Relaxed structures: CdZn5Te6

The amount of Li in CdZn5Te6 was varied, by putting it in place of one Zn atom (site 4 of 5) in cells of 24 and 12 atoms. In each cell the atoms and the lattice relaxed.

CdZn5Te6 (Cm), relaxed in PBEsol (VASP):
{"group": "Cm", "cell": {"a": 22.547, "b": 4.327, "c": 7.128, "beta": 90.03}, "sites": [["Cd", "2a", 0.2212, 0, 0.9961], ["Te", "2a", 0.0551, 0.5, 0.6286], ["Te", "2a", 0.105, 0, 0.1297], ["Te", "2a", 0.2214, 0, 0.6053], ["Te", "2a", 0.2846, 0.5, 0.1334], ["Te", "2a", 0.3898, 0.5, 0.6283], ["Te", "2a", 0.4444, 0, 0.1291], ["Zn", "2a", 0.053, 0.5, 0.9996], ["Zn", "2a", 0.1089, 0, 0.4995], ["Zn", "2a", 0.2796, 0.5, 0.5006], ["Zn", "2a", 0.3922, 0.5, 0.9986], ["Zn", "2a", 0.4447, 0, 0.5013]]}

Li substituting for Zn (site 4 of 5) in CdZn5Te6 (Cm), 10% Li, relaxed in r2SCAN (VASP):
24
Lattice="-0.0114 -4.3281 7.2357 0.0088 -4.3265 -7.2349 11.3579 2.167 -0.0162" pbc="T T T"
Te 2.401 -4.329 -6.3
Zn 2.473 -4.282 -3.686
Zn 10.103 -4.323 -3.598
Zn 6.376 -2.159 -3.598
Te 5.034 -4.33 -2.858
Te 1.272 -6.485 -2.686
Te 1.253 -2.16 -2.731
Te 8.866 -2.14 -2.671
Li 1.159 -2.156 -0.059
Zn 1.256 -6.49 0.001
Zn 8.904 -6.534 -0.006
Cd 4.966 -4.339 -0.044
Zn 8.895 -2.139 0.001
Cd 4.996 0.028 -0.028
Te 2.375 -4.316 0.941
Te 10.102 -4.333 0.891
Te 6.471 -6.471 0.99
Te 6.446 -2.171 0.968
Te 10.069 -0.008 0.992
Zn 2.461 -4.363 3.556
Zn 10.144 -4.328 3.564
Zn 6.369 -2.169 3.611
Te 5.019 -4.322 4.389
Te 8.855 -2.184 4.558

Li substituting for Zn (site 4 of 5) in CdZn5Te6 (Cm), 10% Li, relaxed in PBEsol (VASP):
24
Lattice="-0.0103 -4.2877 7.1793 0.0089 -4.2889 -7.1801 11.2505 2.146 -0.0151" pbc="T T T"
Te 2.375 -4.309 -6.254
Zn 2.446 -4.255 -3.656
Zn 10.001 -4.287 -3.562
Zn 6.309 -2.141 -3.573
Te 4.979 -4.292 -2.83
Te 1.257 -6.43 -2.66
Te 1.238 -2.145 -2.715
Te 8.779 -2.119 -2.651
Li 1.154 -2.138 -0.084
Zn 8.831 -6.475 -0.007
Zn 1.258 -6.43 0.002
Cd 4.924 -4.303 -0.041
Zn 8.82 -2.107 -0.001
Cd 4.949 0.02 -0.026
Te 2.352 -4.262 0.932
Te 10.013 -4.289 0.879
Te 6.412 -6.418 0.98
Te 6.389 -2.154 0.963
Te 9.998 -0.004 0.991
Zn 2.435 -4.319 3.53
Zn 10.04 -4.288 3.529
Zn 6.301 -2.147 3.588
Te 4.965 -4.284 4.36
Te 8.768 -2.169 4.524

Li substituting for Zn (site 4 of 5) in CdZn5Te6 (Cm), 20% Li, relaxed in r2SCAN (VASP):
12
Lattice="0 4.3085 0 -0.0147 0 7.3134 11.3074 -2.1542 -0.0236" pbc="T T T"
Zn 8.876 2.154 0.002
Te 2.4 0 0.969
Te 10.017 0 0.986
Te 6.435 2.154 1.015
Zn 2.449 0 3.551
Zn 10.062 0 3.636
Zn 6.337 2.154 3.667
Te 4.999 0 4.45
Te 1.252 2.154 4.52
Te 8.816 2.154 4.636
Li 1.167 2.154 7.206
Cd 4.948 0 7.273

Li substituting for Zn (site 4 of 5) in CdZn5Te6 (Cm), 20% Li, relaxed in PBEsol (VASP):
12
Lattice="0 4.2704 0 -0.0137 0 7.2612 11.1814 -2.1352 -0.0221" pbc="T T T"
Zn 8.78 2.135 0
Te 2.351 0 0.964
Te 9.925 0 0.975
Te 6.36 2.135 1.011
Zn 2.426 0 3.53
Zn 9.948 0 3.602
Zn 6.266 2.135 3.644
Te 4.941 0 4.429
Te 1.241 2.135 4.491
Te 8.723 2.135 4.604
Li 1.167 2.135 7.139
Cd 4.883 0 7.228
